Relaxed structures: UIr2Si2

In UIr2Si2, every Ir atom was replaced by Cu or Pd. Each began in the structure of UIr2Si2, and the atoms and the lattice relaxed within its symmetry.

UIr2Si2 (I4/mmm), spin-polarized, relaxed in r2SCAN (VASP):
{"group": "I4/mmm", "cell": {"a": 4.066, "c": 9.996}, "sites": [["Ir", "4d", 0, 0.5, 0.25], ["Si", "4e", 0, 0, 0.3808], ["U", "2a", 0, 0, 0]]}

UPd2Si2 (I4/mmm), spin-polarized, relaxed in PBEsol (our DFT code):
{"group": "I4/mmm", "cell": {"a": 4.0, "c": 10.244}, "sites": [["Pd", "4d", 0, 0.5, 0.25], ["Si", "4e", 0, 0, 0.3882], ["U", "2a", 0, 0, 0]]}

UPd2Si2 (I4/mmm), spin-polarized, relaxed in r2SCAN (VASP):
{"group": "I4/mmm", "cell": {"a": 4.086, "c": 10.302}, "sites": [["Pd", "4d", 0, 0.5, 0.25], ["Si", "4e", 0, 0, 0.3861], ["U", "2a", 0, 0, 0]]}
